Relaxed structures: In3Ga4As3Sb4

One point defect at a time was put into In3Ga4As3Sb4: In-on-As antisite (next to 4 Ga); In vacancy (next to 4 As). The perfect cell has 42 atoms. Its lattice was held, and the atoms relaxed.

In3Ga4As3Sb4 (Cm), relaxed in PBE:
{"group": "Cm", "cell": {"a": 7.599, "b": 4.387, "c": 25.236, "beta": 95.76}, "sites": [["As", "2a", 0.2531, 0, 0.7593], ["As", "2a", 0.3906, 0, 0.1718], ["As", "2a", 0.4672, 0.5, 0.9013], ["Ga", "2a", 0.0002, 0, 0.0005], ["Ga", "2a", 0.2145, 0.5, 0.1434], ["Ga", "2a", 0.3579, 0.5, 0.5735], ["Ga", "2a", 0.4236, 0, 0.2709], ["In", "2a", 0.0747, 0.5, 0.724], ["In", "2a", 0.14, 0, 0.4202], ["In", "2a", 0.2888, 0, 0.8661], ["Sb", "2a", 0.0365, 0.5, 0.6093], ["Sb", "2a", 0.1023, 0, 0.307], ["Sb", "2a", 0.1787, 0.5, 0.036], ["Sb", "2a", 0.3222, 0.5, 0.4667]]}

A neutral In-on-As antisite (next to 4 Ga) in In3Ga4As3Sb4 (Cm), 42-atom cell, spin-polarized, relaxed in PBE:
42
Lattice="0 -7.599 0 -6.5809 -3.7995 0 2.1936 -1.2665 -25.1087" pbc="T T T"
As -2.187 -8.86 -22.616
As -4.393 -5.063 -22.618
As -0.002 -5.074 -22.616
In -4.389 -7.599 -21.752
In -2.194 -3.798 -21.752
In 0.002 -7.6 -21.726
As -4.388 -7.6 -19.063
As -2.193 -3.799 -19.063
As 0.002 -7.6 -19.043
In -4.383 -10.13 -18.178
In -2.196 -6.331 -18.184
In 0 -2.537 -18.178
Sb -4.386 -10.132 -15.296
Sb -2.194 -6.332 -15.305
Sb 0 -2.534 -15.296
Ga -2.192 -8.863 -14.408
Ga -4.385 -5.067 -14.407
Ga -0.002 -5.068 -14.408
Sb -2.191 -8.842 -11.726
Sb -4.369 -5.077 -11.725
Sb -0.019 -5.08 -11.726
In -4.407 -7.611 -10.56
In 0.021 -7.611 -10.553
In -2.193 -3.776 -10.56
Sb -4.42 -7.615 -7.716
Sb 0.023 -7.612 -7.708
Sb -2.196 -3.763 -7.716
Ga -2.202 -6.328 -6.96
Ga -4.389 -10.13 -6.748
Ga -0.003 -2.532 -6.748
As -4.385 -10.132 -4.26
As 0.001 -2.535 -4.26
In -2.19 -6.335 -4.237
Ga -2.191 -8.969 -3.637
Ga -4.475 -5.015 -3.642
Ga 0.09 -5.016 -3.637
Sb -2.194 -8.89 -0.916
Sb -4.405 -5.056 -0.918
Sb 0.021 -5.054 -0.916
Ga -4.366 -7.587 -0.003
Ga -0.021 -7.587 -0.006
Ga -2.193 -3.824 -0.003

A neutral In vacancy (next to 4 As) in In3Ga4As3Sb4 (Cm), 42-atom cell, relaxed in PBE:
41
Lattice="0 -7.599 0 -6.5809 -3.7995 0 2.1936 -1.2665 -25.1087" pbc="T T T"
Ga -2.199 -8.863 -24.931
Ga -4.392 -5.059 -24.926
Ga -0.008 -5.065 -24.926
As -2.378 -8.759 -22.482
As -4.387 -5.293 -22.481
As 0.197 -4.953 -22.481
In 0.005 -7.597 -21.798
In -2.193 -3.805 -21.798
As -4.382 -7.602 -19.479
As 0.005 -7.6 -19.087
As -2.19 -3.803 -19.087
In -4.383 -10.021 -18.332
In -2.287 -6.392 -18.332
In 0.101 -2.591 -18.336
Sb -4.387 -10.124 -15.393
Sb -2.2 -6.337 -15.393
Sb 0.008 -2.538 -15.393
Ga -2.193 -8.866 -14.483
Ga -4.387 -5.065 -14.482
Ga 0 -5.067 -14.482
Sb -2.189 -8.868 -11.77
Sb -4.385 -5.062 -11.769
Sb -0.002 -5.07 -11.769
In -4.387 -7.599 -10.573
In 0.001 -7.601 -10.561
In -2.191 -3.799 -10.561
Sb -4.391 -7.597 -7.708
Sb -0.002 -7.6 -7.7
Sb -2.194 -3.798 -7.7
Ga -4.389 -10.129 -6.775
Ga -2.197 -6.332 -6.775
Ga -0.001 -2.532 -6.764
As -4.389 -10.13 -4.276
As -2.196 -6.332 -4.276
As -0.001 -2.532 -4.262
Ga -2.204 -8.86 -3.526
Ga -4.382 -5.061 -3.527
Ga -0.002 -5.073 -3.527
Sb -2.186 -8.87 -0.815
Sb -4.404 -5.069 -0.817
Sb -0.006 -5.05 -0.817
